Computed properties of Mg3Hf3Zr (P63/m)

The starting structure is a calculated one from the Alexandria database (agm005966738).

Method
r2SCAN: meta-GGA DFT (our DFT code), gave the structure
HSE06: hybrid DFT (our DFT code), at the r2SCAN geometry
PBEsol: plane-wave DFT (our DFT code), relaxed for itself
PET-MAD-S 1.6: machine-learned potential, relaxed for itself

Computing times, on virtual CPUs of a shared AMD EPYC server
Method | k-points | One run
r2SCAN (our DFT code) | 4×4×7 | 70 s on 1 CPU
r2SCAN (VASP) | 4×4×7 | not given
PBEsol (our DFT code) | 4×4×7 | 37 s on 1 CPU
OFR2 (VASP) | 4×4×7 | not given
r2SCAN+SOC (our DFT code) | 4×4×7 | 46 s on 4 CPUs
HSE06 (our DFT code) | 4×4×7 | 77 s on 8 CPUs
PET-MAD-S 1.6 | n/a | under 1 s on 1 CPU
One run is the wall time to compute the 14-atom cell from scratch, at fixed geometry with those k-points, plus any analysis of its bands, orbitals and charges, which differs between methods.

HSE06 tends to make a metal's bands too wide and its moments too large, so a GGA is often nearer to measurement. The density of states is a broadened average over interpolated bands, and can be 20% or more from the value at the Fermi level itself.

Structure
data_Mg3Hf3Zr
_symmetry_space_group_name_H-M 'P63/m'
_symmetry_Int_Tables_number 176
_cell_length_a 8.488
_cell_length_b 8.488
_cell_length_c 4.967
_cell_angle_alpha 90
_cell_angle_beta 90
_cell_angle_gamma 120
loop_
_atom_site_label
_atom_site_fract_x
_atom_site_fract_y
_atom_site_fract_z
Mg1 0.0467 0.2375 0.25
Zr1 0.3333 0.6667 0.25
Hf1 0.6226 0.0996 0.25

Stability
At 0 K, PBEsol finds no imaginary vibration at the zone centre. In r2SCAN it is unstable against its elements.

Properties
Property | r2SCAN | HSE06 | PBEsol | PET-MAD-S 1.6
Formation energy (eV/atom) | 0.086 | n/a | 0.081 | 0.081
Volume per atom (Å³) | 22.14 | n/a | 21.55 | 22.09
Bulk modulus (GPa) | n/a | n/a | 76 | 67
Density of states within 0.4 eV of E_F (states/eV per atom) | 0.81 | 0.66 | 0.86 | n/a
Shear modulus (GPa) | n/a | n/a | 39 | 26
Debye temperature from elasticity (K) | n/a | n/a | 267 | 223
Highest phonon at Γ (cm⁻¹) | n/a | n/a | 280 | 264

It has no band gap in r2SCAN. It has none in HSE06 either.